SiPdGe (Pnma)

This crystal was derived from VCoGe (Pnma) by replacing V by Si, then replacing Co by Pd.

We optimised the atoms and lattice with plane-wave r2SCAN in VASP, keeping the symmetry. For comparison we relaxed it with PBEsol (VASP) and the machine-learned potential PET-OMat-S.

Computing times, on virtual CPUs of a shared Intel Xeon server
Method | k-points | One run
r2SCAN (VASP) | 5×9×5 | not given
r2SCAN (GPAW) | 5×9×5 | 4.7 min on 8 CPUs
PBEsol (VASP) | 5×9×5 | not given
r2SCAN-L (VASP) | 5×9×5 | not given
LAK (VASP) | 5×9×5 | not given
PET-OMat-S | n/a | under 1 s on 1 CPU
One run is the wall time to compute the 12-atom cell from scratch, at fixed geometry with those k-points, plus any analysis of its bands, orbitals and charges, which differs between methods.

The density of states is a broadened average over interpolated bands, and can be 20% or more from the value at the Fermi level itself.

Method | Formation energy (eV/atom) | Volume per atom (Å³) | Bulk modulus (GPa) | Density of states within 0.4 eV of E_F (states/eV per atom)
r2SCAN | −0.111 | 16.93 | n/a | 0.26
PBEsol | −0.219 | 16.47 | n/a | 0.27
PET-OMat-S | −0.165 | 17.41 | 93 | n/a

It has no band gap in r2SCAN.

At 0 K, PET-OMat-S finds no imaginary vibration in a supercell of 48 atoms.

The crystal is orthorhombic (Pnma). Its primitive cell in POSCAR format:
SiPdGe
1.0
0 7.9928 0
3.931 0 0
0 0 -6.4656
Si Pd Ge
4 4 4
Direct
0.4613 0.25 0.7303
0.5387 0.75 0.2697
0.0387 0.75 0.2303
0.9613 0.25 0.7697
0.6158 0.25 0.0647
0.3842 0.75 0.9353
0.8842 0.75 0.5647
0.1158 0.25 0.4353
0.6817 0.25 0.4655
0.3183 0.75 0.5345
0.8183 0.75 0.9655
0.1817 0.25 0.0345